Relaxed structures: LiAl

A uniaxial stress strained LiAl along [110]. Positive strain is tensile. The atoms and the rest of the lattice relaxed, so that the only stress is the imposed one.

LiAl (Fd-3m), relaxed in PBE+D3(BJ) (GPAW):
{"group": "Fd-3m", "origin": 2, "cell": {"a": 6.246}, "sites": [["Al", "8a", 0.125, 0.125, 0.125], ["Li", "8b", 0.125, 0.125, 0.625]]}

LiAl (Fd-3m), -2% uniaxial strain along [110], relaxed in PBEsol (our DFT code):
{"group": "Imma", "cell": {"a": 4.379, "b": 4.444, "c": 6.408}, "sites": [["Al", "4e", 0, 0.25, 0.125], ["Li", "4e", 0, 0.25, 0.6254]]}

LiAl (Fd-3m), -2% uniaxial strain along [110], relaxed in PBE+D3(BJ) (GPAW):
{"group": "Imma", "cell": {"a": 4.328, "b": 4.392, "c": 6.33}, "sites": [["Al", "4e", 0, 0.25, 0.1249], ["Li", "4e", 0, 0.25, 0.6256]]}

LiAl (Fd-3m), -2% uniaxial strain along [110], relaxed in r2SCAN (our DFT code):
{"group": "Imma", "cell": {"a": 4.397, "b": 4.466, "c": 6.415}, "sites": [["Al", "4e", 0, 0.25, 0.1251], ["Li", "4e", 0, 0.25, 0.6254]]}

LiAl (Fd-3m), -2% uniaxial strain along [110], relaxed in LDA (SIESTA):
{"group": "Imma", "cell": {"a": 4.338, "b": 4.405, "c": 6.337}, "sites": [["Al", "4e", 0, 0.25, 0.1249], ["Li", "4e", 0, 0.25, 0.6254]]}

LiAl (Fd-3m), -1% uniaxial strain along [110], relaxed in PBEsol (our DFT code):
{"group": "Imma", "cell": {"a": 4.424, "b": 4.456, "c": 6.368}, "sites": [["Al", "4e", 0, 0.25, 0.1249], ["Li", "4e", 0, 0.25, 0.6252]]}

LiAl (Fd-3m), -1% uniaxial strain along [110], relaxed in PBE+D3(BJ) (GPAW):
{"group": "Imma", "cell": {"a": 4.372, "b": 4.405, "c": 6.29}, "sites": [["Al", "4e", 0, 0.25, 0.1249], ["Li", "4e", 0, 0.25, 0.6253]]}

LiAl (Fd-3m), -1% uniaxial strain along [110], relaxed in r2SCAN (our DFT code):
{"group": "Imma", "cell": {"a": 4.442, "b": 4.477, "c": 6.381}, "sites": [["Al", "4e", 0, 0.25, 0.1251], ["Li", "4e", 0, 0.25, 0.6252]]}

LiAl (Fd-3m), -1% uniaxial strain along [110], relaxed in LDA (SIESTA):
{"group": "Imma", "cell": {"a": 4.382, "b": 4.416, "c": 6.298}, "sites": [["Al", "4e", 0, 0.25, 0.1249], ["Li", "4e", 0, 0.25, 0.6252]]}

LiAl (Fd-3m), +1% uniaxial strain along [110], relaxed in PBEsol (our DFT code):
{"group": "Imma", "cell": {"a": 4.481, "b": 4.513, "c": 6.271}, "sites": [["Al", "4e", 0, 0.25, 0.8751], ["Li", "4e", 0, 0.25, 0.3748]]}

LiAl (Fd-3m), +1% uniaxial strain along [110], relaxed in PBE+D3(BJ) (GPAW):
{"group": "Imma", "cell": {"a": 4.428, "b": 4.461, "c": 6.201}, "sites": [["Al", "4e", 0, 0.25, 0.8752], ["Li", "4e", 0, 0.25, 0.3747]]}

LiAl (Fd-3m), +1% uniaxial strain along [110], relaxed in r2SCAN (our DFT code):
{"group": "Imma", "cell": {"a": 4.495, "b": 4.531, "c": 6.308}, "sites": [["Al", "4e", 0, 0.25, 0.875], ["Li", "4e", 0, 0.25, 0.3748]]}

LiAl (Fd-3m), +1% uniaxial strain along [110], relaxed in LDA (SIESTA):
{"group": "Imma", "cell": {"a": 4.436, "b": 4.47, "c": 6.221}, "sites": [["Al", "4e", 0, 0.25, 0.8751], ["Li", "4e", 0, 0.25, 0.3748]]}

LiAl (Fd-3m), +2% uniaxial strain along [110], relaxed in PBEsol (our DFT code):
{"group": "Imma", "cell": {"a": 4.492, "b": 4.558, "c": 6.225}, "sites": [["Al", "4e", 0, 0.25, 0.8753], ["Li", "4e", 0, 0.25, 0.3745]]}

LiAl (Fd-3m), +2% uniaxial strain along [110], relaxed in PBE+D3(BJ) (GPAW):
{"group": "Imma", "cell": {"a": 4.439, "b": 4.505, "c": 6.159}, "sites": [["Al", "4e", 0, 0.25, 0.8753], ["Li", "4e", 0, 0.25, 0.3744]]}

LiAl (Fd-3m), +2% uniaxial strain along [110], relaxed in r2SCAN (our DFT code):
{"group": "Imma", "cell": {"a": 4.503, "b": 4.576, "c": 6.273}, "sites": [["Al", "4e", 0, 0.25, 0.875], ["Li", "4e", 0, 0.25, 0.3746]]}

LiAl (Fd-3m), +2% uniaxial strain along [110], relaxed in LDA (SIESTA):
{"group": "Imma", "cell": {"a": 4.445, "b": 4.515, "c": 6.182}, "sites": [["Al", "4e", 0, 0.25, 0.8752], ["Li", "4e", 0, 0.25, 0.3746]]}

LiAl (Fd-3m), +2% uniaxial strain along [110], other dimensions held, relaxed in PBEsol (our DFT code):
{"group": "Imma", "cell": {"a": 4.469, "b": 4.558, "c": 6.32}, "sites": [["Al", "4e", 0, 0.25, 0.8753], ["Li", "4e", 0, 0.25, 0.3744]]}

LiAl (Fd-3m), +2% uniaxial strain along [110], other dimensions held, relaxed in PBE+D3(BJ) (GPAW):
{"group": "Imma", "cell": {"a": 4.417, "b": 4.505, "c": 6.246}, "sites": [["Al", "4e", 0, 0.25, 0.8753], ["Li", "4e", 0, 0.25, 0.3742]]}

LiAl (Fd-3m), +2% uniaxial strain along [110], other dimensions held, relaxed in r2SCAN (our DFT code):
{"group": "Imma", "cell": {"a": 4.487, "b": 4.576, "c": 6.345}, "sites": [["Al", "4e", 0, 0.25, 0.8749], ["Li", "4e", 0, 0.25, 0.3745]]}

LiAl (Fd-3m), +2% uniaxial strain along [110], other dimensions held, relaxed in LDA (SIESTA):
{"group": "Imma", "cell": {"a": 4.426, "b": 4.515, "c": 6.259}, "sites": [["Al", "4e", 0, 0.25, 0.8751], ["Li", "4e", 0, 0.25, 0.3745]]}
